Relaxed structures: TiAl

Biaxial strain was applied to TiAl in the (0001) plane. Positive strain is tensile. The atoms and the rest of the lattice relaxed, so that the only stress is the imposed one.

TiAl (P-6m2), -1% biaxial strain in the (0001) plane, relaxed in PBEsol (VASP):
{"group": "P-6m2", "cell": {"a": 2.816, "c": 4.648}, "sites": [["Al", "1a", 0, 0, 0], ["Ti", "1d", "1/3", "2/3", 0.5]]}

TiAl (P-6m2), -2% biaxial strain in the (0001) plane, relaxed in PBEsol (VASP):
{"group": "P-6m2", "cell": {"a": 2.788, "c": 4.671}, "sites": [["Al", "1a", 0, 0, 0], ["Ti", "1d", "1/3", "2/3", 0.5]]}

TiAl (P-6m2), -3% biaxial strain in the (0001) plane, relaxed in PBEsol (VASP):
{"group": "P-6m2", "cell": {"a": 2.759, "c": 4.692}, "sites": [["Al", "1a", 0, 0, 0], ["Ti", "1d", "1/3", "2/3", 0.5]]}

TiAl (P-6m2), -3% biaxial strain in the (0001) plane, other dimensions held, relaxed in PBEsol (VASP):
{"group": "P-6m2", "cell": {"a": 2.759, "c": 4.621}, "sites": [["Al", "1a", 0, 0, 0], ["Ti", "1d", "1/3", "2/3", 0.5]]}
